Relaxed structures: LaYCu2

One point defect at a time was put into LaYCu2: Y vacancy; La vacancy. The perfect cell has 32 atoms. Its lattice was held, and the atoms relaxed.

LaYCu2 (P4/mmm), relaxed in r2SCAN (VASP):
{"group": "P4/mmm", "cell": {"a": 5.051, "c": 3.513}, "sites": [["Cu", "2e", 0, 0.5, 0.5], ["La", "1a", 0, 0, 0], ["Y", "1c", 0.5, 0.5, 0]]}

LaYCu2 (P4/mmm), relaxed in PBEsol (GPAW):
{"group": "P4/mmm", "cell": {"a": 4.993, "c": 3.468}, "sites": [["Cu", "2e", 0, 0.5, 0.5], ["La", "1a", 0, 0, 0], ["Y", "1c", 0.5, 0.5, 0]]}

A neutral Y vacancy in LaYCu2 (P4/mmm), 32-atom cell, relaxed in r2SCAN (VASP):
{"group": "I4/mmm", "cell": {"a": 10.102, "c": 14.052}, "sites": [["Cu", "16n", 0, 0.2454, 0.1198], ["Cu", "16n", 0, 0.2684, 0.3637], ["La", "8f", 0.25, 0.25, 0.25], ["La", "8h", 0.2307, 0.2307, 0.5], ["Y", "2a", 0, 0, 0], ["Y", "4c", 0, 0.5, 0], ["Y", "4d", 0, 0.5, 0.25], ["Y", "4e", 0, 0, 0.2623]]}

A neutral Y vacancy in LaYCu2 (P4/mmm), 32-atom cell, relaxed in PBEsol (GPAW):
{"group": "I4/mmm", "cell": {"a": 9.986, "c": 13.871}, "sites": [["Cu", "16n", 0, 0.2453, 0.1194], ["Cu", "16n", 0, 0.2682, 0.364], ["La", "8f", 0.25, 0.25, 0.25], ["La", "8h", 0.2312, 0.2312, 0.5], ["Y", "2a", 0, 0, 0], ["Y", "4c", 0, 0.5, 0], ["Y", "4d", 0, 0.5, 0.25], ["Y", "4e", 0, 0, 0.2626]]}

A neutral La vacancy in LaYCu2 (P4/mmm), 32-atom cell, relaxed in r2SCAN (VASP):
{"group": "I4/mmm", "cell": {"a": 10.102, "c": 14.052}, "sites": [["Cu", "16n", 0, 0.2433, 0.3738], ["Cu", "16n", 0, 0.2668, 0.1289], ["La", "2b", 0, 0, 0.5], ["La", "4c", 0, 0.5, 0], ["La", "4d", 0, 0.5, 0.25], ["La", "4e", 0, 0, 0.2173], ["Y", "8f", 0.25, 0.25, 0.25], ["Y", "8h", 0.2363, 0.2363, 0]]}

A neutral La vacancy in LaYCu2 (P4/mmm), 32-atom cell, relaxed in PBEsol (GPAW):
{"group": "I4/mmm", "cell": {"a": 9.986, "c": 13.871}, "sites": [["Cu", "16n", 0, 0.2423, 0.3737], ["Cu", "16n", 0, 0.2653, 0.1282], ["La", "2b", 0, 0, 0.5], ["La", "4c", 0, 0.5, 0], ["La", "4d", 0, 0.5, 0.25], ["La", "4e", 0, 0, 0.2196], ["Y", "8f", 0.25, 0.25, 0.25], ["Y", "8h", 0.2369, 0.2369, 0]]}
